Relaxed structures: Ca3BN2Br3

Biaxial strain was applied to Ca3BN2Br3 in the (0001) plane. Positive strain is tensile. Indices refer to the conventional cell of the ordered crystal (R32). The atoms and the rest of the lattice relaxed, so that the only stress is the imposed one.

Ca3BN2Br3 (R32), relaxed in PBEsol (VASP):
{"group": "R32", "cell": {"a": 15.859, "c": 11.968}, "sites": [["B", "3a", 0, 0, 0], ["B", "9d", 0, 0.7651, 0], ["Br", "9d", 0, 0.2249, 0], ["Br", "9d", 0, 0.5061, 0], ["Br", "18f", 0.0879, 0.1819, 0.6582], ["Ca", "9e", 0, 0.5115, 0.5], ["Ca", "9e", 0, 0.732, 0.5], ["Ca", "18f", 0.0742, 0.9169, 0.185], ["N", "6c", 0, 0, 0.1127], ["N", "18f", 0.0034, 0.7646, 0.1114]]}

Ca3BN2Br3 (R32), +1% biaxial strain in the (0001) plane, relaxed in r2SCAN (VASP):
{"group": "R32", "cell": {"a": 16.182, "c": 11.935}, "sites": [["B", "3a", 0, 0, 0], ["B", "9d", 0, 0.7653, 0], ["Br", "9d", 0, 0.224, 0], ["Br", "9d", 0, 0.5066, 0], ["Br", "18f", 0.0882, 0.1823, 0.6566], ["Ca", "9e", 0, 0.5117, 0.5], ["Ca", "9e", 0, 0.7302, 0.5], ["Ca", "18f", 0.0728, 0.9162, 0.1857], ["N", "6c", 0, 0, 0.1125], ["N", "18f", 0.0026, 0.7647, 0.1113]]}

Ca3BN2Br3 (R32), +1% biaxial strain in the (0001) plane, relaxed in PBEsol (VASP):
{"group": "R32", "cell": {"a": 16.018, "c": 11.875}, "sites": [["B", "3a", 0, 0, 0], ["B", "9d", 0, 0.7654, 0], ["Br", "9d", 0, 0.2227, 0], ["Br", "9d", 0, 0.5072, 0], ["Br", "18f", 0.0881, 0.1828, 0.6573], ["Ca", "9e", 0, 0.5116, 0.5], ["Ca", "9e", 0, 0.7302, 0.5], ["Ca", "18f", 0.0725, 0.9161, 0.186], ["N", "6c", 0, 0, 0.1136], ["N", "18f", 0.0026, 0.7645, 0.1124]]}

Ca3BN2Br3 (R32), +2% biaxial strain in the (0001) plane, relaxed in r2SCAN (VASP):
{"group": "R32", "cell": {"a": 16.342, "c": 11.852}, "sites": [["B", "3a", 0, 0, 0], ["B", "9d", 0, 0.7656, 0], ["Br", "9d", 0, 0.2219, 0], ["Br", "9d", 0, 0.5078, 0], ["Br", "18f", 0.0884, 0.183, 0.656], ["Ca", "9e", 0, 0.5119, 0.5], ["Ca", "9e", 0, 0.7286, 0.5], ["Ca", "18f", 0.0712, 0.9155, 0.1865], ["N", "6c", 0, 0, 0.1134], ["N", "18f", 0.0018, 0.7646, 0.1121]]}

Ca3BN2Br3 (R32), +2% biaxial strain in the (0001) plane, relaxed in PBEsol (VASP):
{"group": "R32", "cell": {"a": 16.177, "c": 11.789}, "sites": [["B", "3a", 0, 0, 0], ["B", "9d", 0, 0.7657, 0], ["Br", "9d", 0, 0.2206, 0], ["Br", "9d", 0, 0.5083, 0], ["Br", "18f", 0.0882, 0.1835, 0.6566], ["Ca", "9e", 0, 0.5118, 0.5], ["Ca", "9e", 0, 0.7285, 0.5], ["Ca", "18f", 0.0709, 0.9154, 0.1867], ["N", "6c", 0, 0, 0.1145], ["N", "18f", 0.0018, 0.7644, 0.1132]]}

Ca3BN2Br3 (R32), +3% biaxial strain in the (0001) plane, relaxed in r2SCAN (VASP):
{"group": "R32", "cell": {"a": 16.502, "c": 11.774}, "sites": [["B", "3a", 0, 0, 0], ["B", "9d", 0, 0.7658, 0], ["Br", "9d", 0, 0.2199, 0], ["Br", "9d", 0, 0.5091, 0], ["Br", "18f", 0.0887, 0.1837, 0.6554], ["Ca", "9e", 0, 0.5121, 0.5], ["Ca", "9e", 0, 0.727, 0.5], ["Ca", "18f", 0.0696, 0.9147, 0.1871], ["N", "6c", 0, 0, 0.1142], ["N", "18f", 0.0011, 0.7644, 0.1129]]}

Ca3BN2Br3 (R32), +3% biaxial strain in the (0001) plane, relaxed in PBEsol (VASP):
{"group": "R32", "cell": {"a": 16.335, "c": 11.706}, "sites": [["B", "3a", 0, 0, 0], ["B", "9d", 0, 0.7659, 0], ["Br", "9d", 0, 0.2185, 0], ["Br", "9d", 0, 0.5095, 0], ["Br", "18f", 0.0885, 0.1842, 0.656], ["Ca", "9e", 0, 0.512, 0.5], ["Ca", "9e", 0, 0.7269, 0.5], ["Ca", "18f", 0.0693, 0.9146, 0.1874], ["N", "6c", 0, 0, 0.1154], ["N", "18f", 0.0011, 0.7643, 0.1141]]}

Ca3BN2Br3 (R32), +3% biaxial strain in the (0001) plane, other dimensions held, relaxed in r2SCAN (VASP):
{"group": "R32", "cell": {"a": 16.502, "c": 12.027}, "sites": [["B", "3a", 0, 0, 0], ["B", "9d", 0, 0.7646, 0], ["Br", "9d", 0, 0.2192, 0], ["Br", "9d", 0, 0.5118, 0], ["Br", "18f", 0.0883, 0.1832, 0.6612], ["Ca", "9e", 0, 0.5133, 0.5], ["Ca", "9e", 0, 0.7273, 0.5], ["Ca", "18f", 0.0694, 0.9143, 0.1836], ["N", "6c", 0, 0, 0.1118], ["N", "18f", 0.0017, 0.7637, 0.1106]]}

Ca3BN2Br3 (R32), +3% biaxial strain in the (0001) plane, other dimensions held, relaxed in PBEsol (VASP):
{"group": "R32", "cell": {"a": 16.335, "c": 11.968}, "sites": [["B", "3a", 0, 0, 0], ["B", "9d", 0, 0.7647, 0], ["Br", "9d", 0, 0.218, 0], ["Br", "9d", 0, 0.5124, 0], ["Br", "18f", 0.088, 0.1835, 0.6622], ["Ca", "9e", 0, 0.5131, 0.5], ["Ca", "9e", 0, 0.7271, 0.5], ["Ca", "18f", 0.0691, 0.9142, 0.1837], ["N", "6c", 0, 0, 0.1129], ["N", "18f", 0.0016, 0.7636, 0.1117]]}
